Monoclinic HfVS4 from first principles

The starting structure is that of HfS2 (P-3m1), with 1/2 of the Hf replaced by V in one ordered arrangement.

Method
Structure relaxed by PBE+D3(BJ) in the program VASP. Also run on that structure: r2SCAN+rVV10 (VASP).

Computing times, on virtual CPUs of a shared server
Method | k-points | One run
PBE+D3(BJ) (VASP) | 6×5×6 | 3.7 min on 16 CPUs
r2SCAN+rVV10 (VASP) | 6×5×6 | 13 min on 16 CPUs
One run is the wall time to compute the 12-atom cell from scratch, at fixed geometry with those k-points, plus any analysis of its bands, orbitals and charges, which differs between methods.

The density of states is a broadened average over interpolated bands, and can be 20% or more from the value at the Fermi level itself. The formation energy's elemental references include the S8 molecule. The spins were started parallel, and another order may lie lower.

Structure
The crystal is monoclinic (P2/c). Its primitive cell in extended XYZ format, in Å:
12
Lattice="5.622 0 0.0278 0 6.847 0 0.0288 0 5.8835" pbc="T T T"
S 1.483 0.933 3.483
S 4.168 5.913 2.428
S 1.453 4.181 3.376
S 4.198 2.666 2.535
S 1.439 2.666 0.434
S 4.182 0.933 5.37
S 1.469 5.913 0.541
S 4.212 4.181 5.477
V 0.022 2.645 4.413
V 0.007 4.202 1.471
Hf 0.022 5.97 4.413
Hf 0.007 0.877 1.471

Properties
Property | Method and value
Formation energy (eV/atom) | PBE+D3(BJ) gives −1.265
Spin moment per atom (μB) | PBE+D3(BJ) gives 0.17, r2SCAN+rVV10 gives 0.17
Volume per atom (Å³) | PBE+D3(BJ) gives 18.87
Density of states within 0.4 eV of E_F (states/eV per atom) | PBE+D3(BJ) gives 0.46, r2SCAN+rVV10 gives 0.40

It has no band gap in PBE+D3(BJ), and the states at the Fermi level are mainly V d and S p.